Relaxed structures: Ti2Ir2In

One point defect at a time was put into Ti2Ir2In: Ti vacancy; In-on-Ti antisite; Ti-on-In antisite. The perfect cell has 30 atoms. Its lattice was held, and the atoms relaxed.

A neutral Ti vacancy in Ti2Ir2In (P4/mbm), 30-atom cell, relaxed in r2SCAN:
{"group": "Amm2", "cell": {"a": 8.892, "b": 10.565, "c": 10.565}, "sites": [["In", "4e", 0.5, 0.2494, 0.7481], ["In", "8f", 0.1624, 0.2449, 0.7498], ["Ir", "2b", 0.5, 0, 0.1352], ["Ir", "2b", 0.5, 0, 0.8626], ["Ir", "4c", 0.1644, 0, 0.8682], ["Ir", "4c", 0.1685, 0, 0.1362], ["Ir", "4e", 0.5, 0.1342, 0.4999], ["Ir", "8f", 0.1648, 0.1353, 0.4992], ["Ti", "2a", 0, 0, 0.34], ["Ti", "4c", 0.3243, 0, 0.6571], ["Ti", "4c", 0.3323, 0, 0.3445], ["Ti", "4d", 0, 0.1587, 0.005], ["Ti", "8f", 0.3325, 0.1581, 0.997]]}

A neutral Ti vacancy in Ti2Ir2In (P4/mbm), 30-atom cell, relaxed in PBEsol:
{"group": "Amm2", "cell": {"a": 8.832, "b": 10.503, "c": 10.503}, "sites": [["In", "4e", 0.5, 0.2499, 0.2484], ["In", "8f", 0.163, 0.246, 0.7502], ["Ir", "2b", 0.5, 0, 0.1339], ["Ir", "2b", 0.5, 0, 0.8632], ["Ir", "4c", 0.1624, 0, 0.8678], ["Ir", "4c", 0.1691, 0, 0.1347], ["Ir", "4e", 0.5, 0.1333, 0.5005], ["Ir", "8f", 0.1639, 0.134, 0.5001], ["Ti", "2a", 0, 0, 0.3375], ["Ti", "4c", 0.3247, 0, 0.6591], ["Ti", "4c", 0.3322, 0, 0.3434], ["Ti", "4d", 0, 0.16, 0.0049], ["Ti", "8f", 0.3325, 0.1597, 0.9966]]}

A neutral In-on-Ti antisite in Ti2Ir2In (P4/mbm), 30-atom cell, relaxed in r2SCAN:
{"group": "Amm2", "cell": {"a": 8.892, "b": 10.565, "c": 10.565}, "sites": [["In", "2a", 0, 0, 0.6589], ["In", "4e", 0.5, 0.2483, 0.7492], ["In", "8f", 0.167, 0.2476, 0.2506], ["Ir", "2b", 0.5, 0, 0.1355], ["Ir", "2b", 0.5, 0, 0.8649], ["Ir", "4c", 0.167, 0, 0.8703], ["Ir", "4c", 0.1677, 0, 0.1354], ["Ir", "4e", 0.5, 0.1341, 0.4996], ["Ir", "8f", 0.1713, 0.1375, 0.496], ["Ti", "2a", 0, 0, 0.34], ["Ti", "4c", 0.332, 0, 0.6582], ["Ti", "4c", 0.3337, 0, 0.3419], ["Ti", "4d", 0, 0.1586, 0.003], ["Ti", "8f", 0.3347, 0.1578, 0.9998]]}

A neutral In-on-Ti antisite in Ti2Ir2In (P4/mbm), 30-atom cell, relaxed in PBEsol:
{"group": "Amm2", "cell": {"a": 8.832, "b": 10.503, "c": 10.503}, "sites": [["In", "2a", 0, 0, 0.6597], ["In", "4e", 0.5, 0.2484, 0.7495], ["In", "8f", 0.1672, 0.2475, 0.2505], ["Ir", "2b", 0.5, 0, 0.1348], ["Ir", "2b", 0.5, 0, 0.8655], ["Ir", "4c", 0.1669, 0, 0.871], ["Ir", "4c", 0.1677, 0, 0.1348], ["Ir", "4e", 0.5, 0.1335, 0.4998], ["Ir", "8f", 0.1713, 0.1367, 0.4959], ["Ti", "2a", 0, 0, 0.3387], ["Ti", "4c", 0.332, 0, 0.6595], ["Ti", "4c", 0.3336, 0, 0.3408], ["Ti", "4d", 0, 0.1598, 0.0025], ["Ti", "8f", 0.3348, 0.1588, 0]]}

A neutral Ti-on-In antisite in Ti2Ir2In (P4/mbm), 30-atom cell, relaxed in r2SCAN:
{"group": "P4/m", "cell": {"a": 7.47, "c": 8.892}, "sites": [["In", "1c", 0.5, 0.5, 0], ["In", "2g", 0, 0, 0.3283], ["In", "2h", 0.5, 0.5, 0.3337], ["Ir", "4j", 0.1221, 0.3492, 0], ["Ir", "8l", 0.1297, 0.3606, 0.3332], ["Ti", "1a", 0, 0, 0], ["Ti", "4k", 0.1649, 0.6528, 0.5], ["Ti", "8l", 0.1695, 0.6478, 0.1682]]}

A neutral Ti-on-In antisite in Ti2Ir2In (P4/mbm), 30-atom cell, relaxed in PBEsol:
{"group": "P4/m", "cell": {"a": 7.427, "c": 8.832}, "sites": [["In", "1c", 0.5, 0.5, 0], ["In", "2g", 0, 0, 0.3283], ["In", "2h", 0.5, 0.5, 0.3339], ["Ir", "4j", 0.1207, 0.3497, 0], ["Ir", "8l", 0.1286, 0.361, 0.3332], ["Ti", "1a", 0, 0, 0], ["Ti", "4k", 0.1663, 0.6535, 0.5], ["Ti", "8l", 0.1714, 0.6483, 0.1681]]}
